Relaxed structures: SnO2

In SnO2, a fraction x of the Sn atoms was replaced by Ti. Every composition used one cell of 12 atoms with 4 of these sites, and the atoms and the lattice relaxed.

TiSn3O8 (Immm), relaxed in HSE06 (VASP):
{"group": "Immm", "cell": {"a": 6.276, "b": 6.66, "c": 6.675}, "sites": [["O", "4g", 0, 0.2998, 0], ["O", "4h", 0, 0.1963, 0.5], ["O", "8m", 0.2388, 0, 0.1902], ["Sn", "2b", 0, 0.5, 0.5], ["Sn", "4f", 0.2493, 0.5, 0], ["Ti", "2a", 0, 0, 0]]}

TiSn3O8 (Immm), relaxed in PBEsol (VASP):
{"group": "Immm", "cell": {"a": 6.311, "b": 6.684, "c": 6.694}, "sites": [["O", "4g", 0, 0.2992, 0], ["O", "4h", 0, 0.1963, 0.5], ["O", "8m", 0.2379, 0, 0.1899], ["Sn", "2b", 0, 0.5, 0.5], ["Sn", "4f", 0.2487, 0.5, 0], ["Ti", "2a", 0, 0, 0]]}

TiSnO4 (I41md), relaxed in HSE06 (VASP):
{"group": "I4_1md", "cell": {"a": 6.603, "c": 6.162}, "sites": [["O", "8b", 0, 0.1928, 0.5112], ["O", "8b", 0, 0.1965, 0.9882], ["Sn", "4a", 0, 0, 0.2497], ["Ti", "4a", 0, 0, 0.7515]]}

TiSnO4 (I41md), relaxed in PBEsol (VASP):
{"group": "I4_1md", "cell": {"a": 6.626, "c": 6.183}, "sites": [["O", "8b", 0, 0.1928, 0.5121], ["O", "8b", 0, 0.1967, 0.9867], ["Sn", "4a", 0, 0, 0.2495], ["Ti", "4a", 0, 0, 0.7529]]}

Ti3SnO8 (Immm), relaxed in HSE06 (VASP):
{"group": "Immm", "cell": {"a": 6.02, "b": 6.546, "c": 6.552}, "sites": [["O", "4i", 0, 0, 0.1888], ["O", "4j", 0, 0.5, 0.3077], ["O", "8n", 0.2381, 0.3005, 0], ["Sn", "2c", 0, 0, 0.5], ["Ti", "2d", 0, 0.5, 0], ["Ti", "4e", 0.2489, 0.5, 0.5]]}

Ti3SnO8 (Immm), relaxed in PBEsol (VASP):
{"group": "Immm", "cell": {"a": 6.019, "b": 6.571, "c": 6.573}, "sites": [["O", "4g", 0, 0.1926, 0], ["O", "4h", 0, 0.3112, 0.5], ["O", "8m", 0.2369, 0.5, 0.2004], ["Sn", "2c", 0, 0, 0.5], ["Ti", "2d", 0, 0.5, 0], ["Ti", "4e", 0.2481, 0, 0]]}

TiO2 (P42/mnm), relaxed in HSE06 (VASP):
{"group": "P4_2/mnm", "cell": {"a": 4.583, "c": 2.947}, "sites": [["O", "4f", 0.1949, 0.8051, 0.5], ["Ti", "2a", 0, 0, 0]]}
